Relaxed structures: ZnGaAlO4

In ZnGaAlO4, a fraction x of the Zn atoms was replaced by Mg. Every composition used one cell of 14 atoms with 2 of these sites, and the atoms and the lattice relaxed.

ZnGaAlO4 (Imma), relaxed in WC (GPAW):
{"group": "Imma", "cell": {"a": 5.79, "b": 5.87, "c": 8.267}, "sites": [["Al", "4d", 0.25, 0.25, 0.75], ["Ga", "4a", 0, 0, 0], ["O", "8h", 0, 0.0305, 0.7574], ["O", "8i", 0.2327, 0.25, 0.9822], ["Zn", "4e", 0, 0.25, 0.3729]]}

ZnGaAlO4 (Imma), relaxed in vdW-DF-cx (SIESTA):
{"group": "Imma", "cell": {"a": 5.813, "b": 5.89, "c": 8.306}, "sites": [["Al", "4d", 0.25, 0.25, 0.75], ["Ga", "4a", 0, 0, 0], ["O", "8h", 0, 0.0309, 0.758], ["O", "8i", 0.2312, 0.25, 0.9822], ["Zn", "4e", 0, 0.25, 0.373]]}

MgZnGa2Al2O8 (Imm2), relaxed in WC (GPAW):
{"group": "Imm2", "cell": {"a": 5.796, "b": 5.879, "c": 8.278}, "sites": [["Al", "4c", 0.2483, 0, 0.7508], ["Ga", "4d", 0, 0.2491, 0.9995], ["Mg", "2b", 0, 0.5, 0.6264], ["O", "4c", 0.2325, 0.5, 0.0178], ["O", "4c", 0.2328, 0, 0.9822], ["O", "4d", 0, 0.2198, 0.7573], ["O", "4d", 0, 0.2803, 0.2426], ["Zn", "2a", 0, 0, 0.3732]]}

MgZnGa2Al2O8 (Imm2), relaxed in vdW-DF-cx (SIESTA):
{"group": "Imm2", "cell": {"a": 5.822, "b": 5.9, "c": 8.318}, "sites": [["Al", "4c", 0.2484, 0, 0.7508], ["Ga", "4d", 0, 0.2491, 0.9994], ["Mg", "2b", 0, 0.5, 0.6262], ["O", "4c", 0.231, 0.5, 0.018], ["O", "4c", 0.2315, 0, 0.9823], ["O", "4d", 0, 0.2198, 0.7577], ["O", "4d", 0, 0.2808, 0.2421], ["Zn", "2a", 0, 0, 0.3733]]}

MgGaAlO4 (Imma), relaxed in WC (GPAW):
{"group": "Imma", "cell": {"a": 5.802, "b": 5.887, "c": 8.29}, "sites": [["Al", "4d", 0.25, 0.25, 0.75], ["Ga", "4a", 0, 0, 0], ["Mg", "4e", 0, 0.25, 0.374], ["O", "8h", 0, 0.0299, 0.7573], ["O", "8i", 0.2327, 0.25, 0.9822]]}

MgGaAlO4 (Imma), relaxed in vdW-DF-cx (SIESTA):
{"group": "Imma", "cell": {"a": 5.832, "b": 5.909, "c": 8.334}, "sites": [["Al", "4d", 0.25, 0.25, 0.75], ["Ga", "4a", 0, 0, 0], ["Mg", "4e", 0, 0.25, 0.3743], ["O", "8h", 0, 0.03, 0.7577], ["O", "8i", 0.2313, 0.25, 0.9822]]}
